Relaxed structures: ReMoS2Te2

Biaxial strain was applied to ReMoS2Te2 in the (0001) plane. Positive strain is tensile. The atoms and the rest of the lattice relaxed, so that the only stress is the imposed one.

ReMoS2Te2 (P3m1), -0.8% biaxial strain in the (0001) plane, relaxed in PBE+D3(BJ) (GPAW):
{"group": "P3m1", "cell": {"a": 3.25, "c": 12.902}, "sites": [["Mo", "1a", 0, 0, 0.2625], ["Re", "1c", "2/3", "1/3", 0.7651], ["S", "1a", 0, 0, 0.8759], ["S", "1c", "2/3", "1/3", 0.3786], ["Te", "1a", 0, 0, 0.6063], ["Te", "1c", "2/3", "1/3", 0.1116]]}

ReMoS2Te2 (P3m1), +0.8% biaxial strain in the (0001) plane, relaxed in PBE+D3(BJ) (GPAW):
{"group": "P3m1", "cell": {"a": 3.302, "c": 12.768}, "sites": [["Mo", "1a", 0, 0, 0.2628], ["Re", "1c", "2/3", "1/3", 0.7646], ["S", "1a", 0, 0, 0.8744], ["S", "1c", "2/3", "1/3", 0.3787], ["Te", "1a", 0, 0, 0.6073], ["Te", "1c", "2/3", "1/3", 0.1121]]}

ReMoS2Te2 (P3m1), +1.6% biaxial strain in the (0001) plane, relaxed in PBE+D3(BJ) (GPAW):
{"group": "P3m1", "cell": {"a": 3.328, "c": 12.696}, "sites": [["Mo", "1a", 0, 0, 0.2629], ["Re", "1c", "2/3", "1/3", 0.7643], ["S", "1a", 0, 0, 0.8736], ["S", "1c", "2/3", "1/3", 0.3789], ["Te", "1a", 0, 0, 0.608], ["Te", "1c", "2/3", "1/3", 0.1123]]}

ReMoS2Te2 (P3m1), +1.6% biaxial strain in the (0001) plane, other dimensions held, relaxed in PBE+D3(BJ) (GPAW):
{"group": "P3m1", "cell": {"a": 3.328, "c": 12.835}, "sites": [["Mo", "1a", 0, 0, 0.263], ["Re", "1c", "2/3", "1/3", 0.7641], ["S", "1a", 0, 0, 0.8724], ["S", "1c", "2/3", "1/3", 0.3778], ["Te", "1a", 0, 0, 0.609], ["Te", "1c", "2/3", "1/3", 0.1138]]}
